Relaxed structures: AlPb2TaO6

One point defect at a time was put into AlPb2TaO6: O vacancy (site 2 of 5); O vacancy (site 4 of 5). The perfect cell has 40 atoms. Its lattice was held, and the atoms relaxed.

A neutral O vacancy (site 2 of 5) in AlPb2TaO6 (Pmm2), 40-atom cell, spin-polarized, relaxed in PBEsol:
{"group": "Fmm2", "cell": {"a": 15.629, "b": 15.77, "c": 7.89}, "sites": [["Al", "8c", 0, 0.123, 0.7307], ["Al", "8c", 0, 0.1379, 0.2309], ["O", "4a", 0, 0, 0.7319], ["O", "8b", 0.25, 0.25, 0.2313], ["O", "8c", 0, 0.1269, 0.985], ["O", "8c", 0, 0.1271, 0.4776], ["O", "8c", 0, 0.2451, 0.7315], ["O", "8d", 0.2443, 0, 0.2314], ["O", "16e", 0.1216, 0.127, 0.2314], ["O", "16e", 0.1234, 0.1244, 0.7315], ["O", "16e", 0.25, 0.1257, 0.4811], ["Pb", "8d", 0.1057, 0, 0.466], ["Pb", "8d", 0.1058, 0, 0.993], ["Pb", "16e", 0.1114, 0.25, 0.9801], ["Ta", "16e", 0.2482, 0.1245, 0.7307]]}

A neutral O vacancy (site 4 of 5) in AlPb2TaO6 (Pmm2), 40-atom cell, relaxed in PBEsol:
{"group": "Fmm2", "cell": {"a": 15.629, "b": 15.77, "c": 7.89}, "sites": [["Al", "16e", 0.2484, 0.1238, 0.9787], ["O", "4a", 0, 0, 0.9866], ["O", "8b", 0.25, 0.25, 0.4852], ["O", "8c", 0, 0.118, 0.2365], ["O", "8c", 0, 0.1247, 0.7337], ["O", "8c", 0, 0.25, 0.9998], ["O", "8d", 0.2466, 0, 0.4869], ["O", "16e", 0.126, 0.1237, 0.4837], ["O", "16e", 0.1262, 0.1257, 0.9867], ["O", "16e", 0.2499, 0.1275, 0.2327], ["Pb", "8d", 0.1323, 0, 0.7034], ["Pb", "8d", 0.1446, 0, 0.2278], ["Pb", "16e", 0.1439, 0.2497, 0.223], ["Ta", "8c", 0, 0.1234, 0.9764], ["Ta", "8c", 0, 0.1289, 0.4749]]}
